Relaxed structures: ScCdInO4

Hydrostatic pressure was applied to ScCdInO4. The atoms and the lattice relaxed at each pressure.

ScCdInO4 (R3m), at 2.5 GPa, relaxed in PBEsol (VASP):
{"group": "R3m", "cell": {"a": 3.437, "c": 27.69}, "sites": [["Cd", "3a", 0, 0, 0.2244], ["In", "3a", 0, 0, 0.0059], ["O", "3a", 0, 0, 0.1158], ["O", "3a", 0, 0, 0.3022], ["O", "3a", 0, 0, 0.7081], ["O", "3a", 0, 0, 0.8591], ["Sc", "3a", 0, 0, 0.7844]]}

ScCdInO4 (R3m), at 2.5 GPa, relaxed in LDA (our DFT code):
{"group": "R3m", "cell": {"a": 3.398, "c": 27.305}, "sites": [["Cd", "3a", 0, 0, 0.7758], ["In", "3a", 0, 0, 0.9943], ["O", "3a", 0, 0, 0.1405], ["O", "3a", 0, 0, 0.2919], ["O", "3a", 0, 0, 0.698], ["O", "3a", 0, 0, 0.884], ["Sc", "3a", 0, 0, 0.2155]]}

ScCdInO4 (R3m), at 2.5 GPa, relaxed in r2SCAN (our DFT code):
{"group": "R3m", "cell": {"a": 3.44, "c": 27.669}, "sites": [["Cd", "3a", 0, 0, 0.7758], ["In", "3a", 0, 0, 0.9941], ["O", "3a", 0, 0, 0.1407], ["O", "3a", 0, 0, 0.292], ["O", "3a", 0, 0, 0.6978], ["O", "3a", 0, 0, 0.884], ["Sc", "3a", 0, 0, 0.2156]]}

ScCdInO4 (R3m), at 5 GPa, relaxed in PBEsol (VASP):
{"group": "R3m", "cell": {"a": 3.42, "c": 27.539}, "sites": [["Cd", "3a", 0, 0, 0.7755], ["In", "3a", 0, 0, 0.9941], ["O", "3a", 0, 0, 0.1409], ["O", "3a", 0, 0, 0.2919], ["O", "3a", 0, 0, 0.6978], ["O", "3a", 0, 0, 0.8843], ["Sc", "3a", 0, 0, 0.2156]]}

ScCdInO4 (R3m), at 5 GPa, relaxed in LDA (our DFT code):
{"group": "R3m", "cell": {"a": 3.383, "c": 27.166}, "sites": [["Cd", "3a", 0, 0, 0.2243], ["In", "3a", 0, 0, 0.0057], ["O", "3a", 0, 0, 0.1159], ["O", "3a", 0, 0, 0.302], ["O", "3a", 0, 0, 0.7081], ["O", "3a", 0, 0, 0.8595], ["Sc", "3a", 0, 0, 0.7845]]}

ScCdInO4 (R3m), at 5 GPa, relaxed in r2SCAN (our DFT code):
{"group": "R3m", "cell": {"a": 3.424, "c": 27.52}, "sites": [["Cd", "3a", 0, 0, 0.7757], ["In", "3a", 0, 0, 0.9941], ["O", "3a", 0, 0, 0.1407], ["O", "3a", 0, 0, 0.292], ["O", "3a", 0, 0, 0.6978], ["O", "3a", 0, 0, 0.8841], ["Sc", "3a", 0, 0, 0.2155]]}

ScCdInO4 (R3m), at 7.5 GPa, relaxed in PBEsol (VASP):
{"group": "R3m", "cell": {"a": 3.404, "c": 27.398}, "sites": [["Cd", "3a", 0, 0, 0.7754], ["In", "3a", 0, 0, 0.994], ["O", "3a", 0, 0, 0.1409], ["O", "3a", 0, 0, 0.2919], ["O", "3a", 0, 0, 0.6978], ["O", "3a", 0, 0, 0.8844], ["Sc", "3a", 0, 0, 0.2156]]}

ScCdInO4 (R3m), at 7.5 GPa, relaxed in LDA (our DFT code):
{"group": "R3m", "cell": {"a": 3.368, "c": 27.037}, "sites": [["Cd", "3a", 0, 0, 0.2244], ["In", "3a", 0, 0, 0.0058], ["O", "3a", 0, 0, 0.1158], ["O", "3a", 0, 0, 0.302], ["O", "3a", 0, 0, 0.7081], ["O", "3a", 0, 0, 0.8595], ["Sc", "3a", 0, 0, 0.7845]]}

ScCdInO4 (R3m), at 7.5 GPa, relaxed in r2SCAN (our DFT code):
{"group": "R3m", "cell": {"a": 3.409, "c": 27.382}, "sites": [["Cd", "3a", 0, 0, 0.7757], ["In", "3a", 0, 0, 0.9941], ["O", "3a", 0, 0, 0.1406], ["O", "3a", 0, 0, 0.292], ["O", "3a", 0, 0, 0.6978], ["O", "3a", 0, 0, 0.8842], ["Sc", "3a", 0, 0, 0.2155]]}

ScCdInO4 (R3m), at 10 GPa, relaxed in PBEsol (VASP):
{"group": "R3m", "cell": {"a": 3.389, "c": 27.267}, "sites": [["Cd", "3a", 0, 0, 0.2246], ["In", "3a", 0, 0, 0.006], ["O", "3a", 0, 0, 0.1155], ["O", "3a", 0, 0, 0.3022], ["O", "3a", 0, 0, 0.7081], ["O", "3a", 0, 0, 0.8592], ["Sc", "3a", 0, 0, 0.7844]]}

ScCdInO4 (R3m), at 10 GPa, relaxed in LDA (our DFT code):
{"group": "R3m", "cell": {"a": 3.355, "c": 26.916}, "sites": [["Cd", "3a", 0, 0, 0.7756], ["In", "3a", 0, 0, 0.9942], ["O", "3a", 0, 0, 0.1405], ["O", "3a", 0, 0, 0.2919], ["O", "3a", 0, 0, 0.698], ["O", "3a", 0, 0, 0.8843], ["Sc", "3a", 0, 0, 0.2155]]}

ScCdInO4 (R3m), at 10 GPa, relaxed in r2SCAN (our DFT code):
{"group": "R3m", "cell": {"a": 3.394, "c": 27.252}, "sites": [["Cd", "3a", 0, 0, 0.7756], ["In", "3a", 0, 0, 0.9941], ["O", "3a", 0, 0, 0.1406], ["O", "3a", 0, 0, 0.292], ["O", "3a", 0, 0, 0.6978], ["O", "3a", 0, 0, 0.8843], ["Sc", "3a", 0, 0, 0.2155]]}
